Crystal record: Ca2LaAg2In7 (R-3m)

Ca2LaAg2In7 was built from Ca3Ag2Al7 (R-3m) by replacing 33.3% of the Ca by La in an ordered pattern, then replacing Al by In.

How was it computed?
VASP relaxed the cell in r2SCAN, with PBE PAW potentials (Ca_sv, Ag, In_d, La), a 450 eV cutoff, Gaussian smearing of 0.1 eV. That geometry also served for the hybrid HSE06 (VASP). A copy was also relaxed with PBEsol (GPAW) and the machine-learned potential SevenNet-0.

Computing times, on virtual CPUs of a shared Intel Xeon server
Method | k-points | One run
r2SCAN (VASP) | 7×7×7 | not given
r2SCAN (GPAW) | 7×7×7 | 17 min on 8 CPUs
PBEsol (GPAW) | 7×7×7 | 4.9 min on 8 CPUs
TPSS (VASP) | 7×7×7 | not given
r2SCAN-L (VASP) | 7×7×7 | not given
HSE06 (VASP) | 6×6×6 | not given
SevenNet-0 | n/a | under 1 s on 1 CPU
One run is the wall time to compute the 12-atom cell from scratch, at fixed geometry with those k-points, plus any analysis of its bands, orbitals and charges, which differs between methods. HSE06 (VASP) takes its exact exchange from every second k-point along each axis.

HSE06 tends to make a metal's bands too wide and its moments too large, so a GGA is often nearer to measurement. The density of states is a broadened average over interpolated bands, and can be 20% or more from the value at the Fermi level itself.

Where are the atoms?
The crystal is trigonal, R-3m (No. 166, hexagonal axes), with a = 6.084 Å, c = 28.394 Å. Its sites are In 3b (0, 0, 1/2), 18h (0.5040, 0.0081, 0.0807); La 3a (0, 0, 0); Ca 6c (0, 0, 0.1415); Ag 6c (0, 0, 0.3360).

What does the calculation predict?
Formation energy (eV/atom): r2SCAN gives −0.413, PBEsol gives −0.366, SevenNet-0 gives −0.350
Volume per atom (Å³): r2SCAN gives 25.28, PBEsol gives 24.35, SevenNet-0 gives 25.74
Density of states within 0.4 eV of E_F (states/eV per atom): r2SCAN gives 0.40, HSE06 gives 0.33, PBEsol gives 0.43

It has no band gap in r2SCAN. It has none in HSE06 either.

What is known of its stability?
At 0 K, SevenNet-0 finds a vibration that is very soft or unstable.